Computed properties of La2RhCuB2N2 (P-4m2)

La2RhCuB2N2 was derived from La2RhNiB2N2 (P-4m2) by replacing Ni by Cu.

The geometry is from r2SCAN (our DFT code, 500 eV cutoff) under symmetry constraints. Values from the hybrid HSE06 (our DFT code), PBEsol (our DFT code) and the machine-learned potential PET-OMat-S follow a separate relaxation.

Computing times, on virtual CPUs of a shared AMD EPYC server
Method | k-points | One run
r2SCAN (our DFT code) | 10×10×5 | 64 s on 1 CPU
PBEsol (our DFT code) | 10×10×5 | 37 s on 1 CPU
TM (VASP) | 10×10×5 | not given
HSE12 (our DFT code) | 8×8×4 | 87 s on 4 CPUs
HSE06 (our DFT code) | 8×8×4 | 82 s on 4 CPUs
PET-OMat-S | n/a | under 1 s on 1 CPU
PBEsol+DMFT (w2dynamics) | 12×12×6 | not given
One run is the wall time to compute the 8-atom cell from scratch, at fixed geometry with those k-points, plus any analysis of its bands, orbitals and charges, which differs between methods. DMFT's k-points and times are for primitive cells, which can have fewer atoms, and one run covers its bands and all the iterations of its loop.

HSE06 tends to make a metal's bands too wide and its moments too large, so a GGA is often nearer to measurement. The density of states is a broadened average over interpolated bands, and can be 20% or more from the value at the Fermi level itself.

Property | r2SCAN | HSE06 | PBEsol | PET-OMat-S
Formation energy (eV/atom) | −1.056 | −0.986 | −1.009 | −0.985
Volume per atom (Å³) | 13.76 | 13.70 | 13.39 | 13.81
Bulk modulus (GPa) | 157 | 153 | 165 | 148
Density of states at E_F (states/eV per atom) | 0.40 | 0.32 | 0.41 | n/a
Shear modulus (GPa) | 69 | 67 | 71 | 67
Debye temperature from elasticity (K) | 423 | 416 | 426 | 417
Highest phonon at Γ (cm⁻¹) | n/a | 1063 | 1020 | 1000

It has no band gap in r2SCAN. It has none in HSE12 or HSE06 either. Dynamical mean-field theory (PBEsol+DMFT in w2dynamics; U = 4.5 eV and J = 0.67 eV on Rh d; a static U of 6 eV on N p; no 4f states) describes the paramagnet at 600 K. Such results depend on U and J, and some true Mott insulators stay metals. The paramagnet is a Fermi liquid. It has a mass enhancement of 1.0 and no large unscreened d moment.

At 0 K, PBEsol finds no imaginary vibration at the zone centre.

data_La2RhCuB2N2
_symmetry_space_group_name_H-M 'P-4m2'
_symmetry_Int_Tables_number 115
_cell_length_a 3.759
_cell_length_b 3.759
_cell_length_c 7.79
_cell_angle_alpha 90
_cell_angle_beta 90
_cell_angle_gamma 90
loop_
_atom_site_label
_atom_site_fract_x
_atom_site_fract_y
_atom_site_fract_z
B1 0.5 0 0.1575
N1 0.5 0 0.3422
Cu1 0 0 0
Rh1 0.5 0.5 0
La1 0 0.5 0.3317